Relaxed structures: TaRuP

One point defect at a time was put into TaRuP: P-on-Ru antisite; Ta vacancy; Ru-on-Ta antisite. The perfect cell has 24 atoms. Its lattice was held, and the atoms relaxed.

A neutral P-on-Ru antisite in TaRuP (Pnma), 24-atom cell, relaxed in r2SCAN:
24
Lattice="-6.2989 3.7098 0 6.2989 3.7098 0 0 -3.7098 -7.1649" pbc="T T T"
P -2.141 0.927 -6.669
Ru 4.086 0.927 -6.692
P -4.836 0.927 -6.268
P 1.762 0.927 -6.195
Ta -0.268 -0.753 -5.942
Ta -0.268 2.608 -5.942
Ta -3.238 2.552 -4.927
Ta 3.061 3.013 -4.927
P 4.777 0.927 -4.466
P -1.313 0.927 -4.299
Ru 0.835 4.637 -4.079
Ru 1.113 0.927 -3.961
Ru -0.886 -0.929 -3.129
Ru -0.886 2.784 -3.129
P -4.817 2.736 -2.727
P 1.481 2.829 -2.727
Ta -3.065 0.927 -2.391
Ta 3.397 0.927 -2.204
Ta 0.246 0.927 -1.222
Ta 0.023 4.637 -1.165
P -1.688 2.654 -0.982
P 4.611 2.911 -0.982
Ru -4.143 2.716 -0.477
Ru 2.156 2.848 -0.477

A neutral P-on-Ru antisite in TaRuP (Pnma), 24-atom cell, relaxed in PBEsol:
24
Lattice="-6.2644 3.7018 0 6.2644 3.7018 0 0 -3.7018 -7.1388" pbc="T T T"
Ru 4.066 0.925 -6.672
P -2.151 0.925 -6.639
P -4.807 0.925 -6.252
P 1.751 0.925 -6.179
Ta -0.259 -0.76 -5.917
Ta -0.259 2.611 -5.917
Ta -3.225 2.564 -4.904
Ta 3.039 2.989 -4.904
P 4.752 0.925 -4.453
P -1.322 0.925 -4.287
Ru 0.842 4.627 -4.057
Ru 1.097 0.925 -3.952
Ru -0.881 -0.932 -3.124
Ru -0.881 2.782 -3.124
P -4.786 2.734 -2.713
P 1.478 2.819 -2.713
Ta -3.037 0.925 -2.366
Ta 3.371 0.925 -2.215
Ta 0.229 0.925 -1.229
Ta 0.039 4.627 -1.17
P -1.681 2.665 -0.974
P 4.584 2.888 -0.974
Ru -4.112 2.72 -0.465
Ru 2.152 2.832 -0.465

A neutral Ta vacancy in TaRuP (Pnma), 24-atom cell, relaxed in r2SCAN:
23
Lattice="-6.2989 3.7098 0 6.2989 3.7098 0 0 -3.7098 -7.1649" pbc="T T T"
Ru -2.215 0.927 -6.69
Ru 4.146 0.927 -6.691
P 1.731 0.927 -6.311
P -4.595 0.927 -6.248
Ta -0.17 -0.865 -5.954
Ta -0.17 2.72 -5.954
Ta 3.009 2.731 -4.778
Ta -3.29 2.833 -4.778
P 4.883 0.927 -4.499
P -1.495 0.927 -4.398
Ru 0.9 0.927 -4.077
Ru 0.961 4.637 -4.025
Ru -0.928 -0.953 -3.16
Ru -0.928 2.808 -3.16
P -4.801 2.762 -2.664
P 1.498 2.803 -2.664
Ta 3.286 0.927 -2.343
Ta 0.166 0.927 -1.287
Ta 0.093 4.637 -1.23
P -1.745 2.743 -0.953
P 4.554 2.821 -0.953
Ru 2.201 2.74 -0.407
Ru -4.098 2.825 -0.407

A neutral Ta vacancy in TaRuP (Pnma), 24-atom cell, relaxed in PBEsol:
23
Lattice="-6.2644 3.7018 0 6.2644 3.7018 0 0 -3.7018 -7.1388" pbc="T T T"
Ru -2.199 0.925 -6.686
Ru 4.114 0.925 -6.67
P 1.72 0.925 -6.276
P -4.575 0.925 -6.231
Ta -0.172 -0.865 -5.926
Ta -0.172 2.716 -5.926
Ta 2.992 2.745 -4.767
Ta -3.272 2.807 -4.767
P 4.847 0.925 -4.482
P -1.491 0.925 -4.383
Ru 0.9 0.925 -4.049
Ru 0.952 4.627 -4.008
Ru -0.921 -0.949 -3.15
Ru -0.921 2.8 -3.15
P -4.771 2.755 -2.655
P 1.493 2.798 -2.655
Ta 3.273 0.925 -2.33
Ta 0.166 0.925 -1.277
Ta 0.101 4.627 -1.23
P -1.735 2.733 -0.95
P 4.529 2.82 -0.95
Ru 2.191 2.739 -0.405
Ru -4.073 2.814 -0.405

A neutral Ru-on-Ta antisite in TaRuP (Pnma), 24-atom cell, relaxed in r2SCAN:
24
Lattice="-6.2989 3.7098 0 6.2989 3.7098 0 0 -3.7098 -7.1649" pbc="T T T"
Ru 4.096 0.927 -6.746
Ru -2.247 0.927 -6.638
P -4.584 0.927 -6.286
P 1.672 0.927 -6.277
Ta -0.16 -0.925 -5.945
Ta -0.16 2.78 -5.945
Ta 2.992 2.712 -4.76
Ta -3.307 2.853 -4.76
P 4.874 0.927 -4.488
P -1.524 0.927 -4.4
Ru 0.836 0.927 -4.083
Ru 0.986 4.637 -4.016
Ru -0.928 -0.964 -3.121
Ru -0.928 2.819 -3.121
P -4.823 2.79 -2.682
P 1.476 2.775 -2.682
Ru -2.894 0.927 -2.437
Ta 3.281 0.927 -2.354
Ta 0.142 0.927 -1.271
Ta 0.131 4.637 -1.198
P -1.708 2.799 -0.909
P 4.591 2.765 -0.909
Ru -4.056 2.761 -0.475
Ru 2.242 2.804 -0.475

A neutral Ru-on-Ta antisite in TaRuP (Pnma), 24-atom cell, relaxed in PBEsol:
24
Lattice="-6.2644 3.7018 0 6.2644 3.7018 0 0 -3.7018 -7.1388" pbc="T T T"
Ru 4.067 0.925 -6.73
Ru -2.232 0.925 -6.626
P -4.563 0.925 -6.265
P 1.658 0.925 -6.249
Ta -0.159 -0.926 -5.918
Ta -0.159 2.777 -5.918
Ta 2.975 2.713 -4.752
Ta -3.289 2.84 -4.752
P 4.841 0.925 -4.472
P -1.52 0.925 -4.383
Ru 0.836 0.925 -4.057
Ru 0.974 4.627 -3.999
Ru -0.924 -0.958 -3.114
Ru -0.924 2.808 -3.114
P -4.79 2.783 -2.676
P 1.475 2.77 -2.676
Ru -2.896 0.925 -2.41
Ta 3.269 0.925 -2.338
Ta 0.143 0.925 -1.268
Ta 0.141 4.627 -1.201
P -1.693 2.793 -0.905
P 4.572 2.759 -0.905
Ru -4.033 2.753 -0.469
Ru 2.231 2.799 -0.469
